TaRhCuAl (P4mm)

TaRhCuAl was derived from TaRuCuAl (P4mm; itself made from RuAl by substitution) by replacing Ru by Rh.

Method
Structure relaxed by PBEsol in the program VASP. Relaxed separately: the machine-learned potential PET-OMat-S.

Computing times, on virtual CPUs of a shared server
Method | k-points | One run
PBEsol (VASP) | 14×14×6 | 71 s on 1 CPU
PET-OMat-S | n/a | under 1 s on 1 CPU
One run is the wall time to compute the 4-atom cell from scratch, at fixed geometry with those k-points, plus any analysis of its bands, orbitals and charges, which differs between methods.

The plasma energy is the unscreened one, from the bands' slopes on the Fermi surface, which was sampled on a fine grid of its own, and not on the k-mesh. It is not the plasmon's energy, which is shifted by transitions between bands. Among metals that have been measured, Drude fits to optical data mostly come within 10% of such values for simple and noble metals. They are up to about 40% lower for transition metals and their compounds, and lower still for strongly correlated ones. The mean over directions is a root mean square. Spin-orbit coupling can matter with Ta: in tests on metals with 5d elements, it lowered the plasma energy by 5% typically and 17% at most. The product ρλ of resistivity and mean free path follows from the Fermi surface alone, which was sampled on a fine grid of its own, and not on the k-mesh. It assumes one mean free path λ for all electrons, and gives neither ρ nor λ by itself. The smaller it is, the less resistivity a thin film's or wire's surfaces add. As a guide to real films it is rough: among metals that have been measured, fits to resistivity against thickness match it for some, and are larger for most, at times tenfold. The mean over directions is a harmonic one, and can be far from the value in any one direction: here the values in the basal plane and along c differ by a factor of up to 2.1. Spin-orbit coupling can matter with Ta: in tests on W and Pt, it raised ρλ by 10 to 25%.

Structure
The crystal is tetragonal (P4mm). Its primitive cell in POSCAR format:
TaRhCuAl
1.0
2.8821 0 0
0 2.8821 0
0 0 6.7269
Al Cu Rh Ta
1 1 1 1
Direct
0 0 0.4989
0.5 0.5 0.2755
0.5 0.5 0.7248
0 0 0.0008

Properties
Formation energy (eV/atom): PBEsol gives −0.451, PET-OMat-S gives −0.440
Volume per atom (Å³): PBEsol gives 13.97, PET-OMat-S gives 14.39
Drude plasma energy (mean over directions), in eV: PBEsol gives 4.94
Resistivity times mean free path, ρλ (mean over directions), in 10⁻¹⁶ Ω m²: PBEsol gives 10.4

It has no band gap in PBEsol, and the states at the Fermi level are mainly Ta d and Rh d.

Stability
At 0 K, PBEsol finds no imaginary vibration at the zone centre.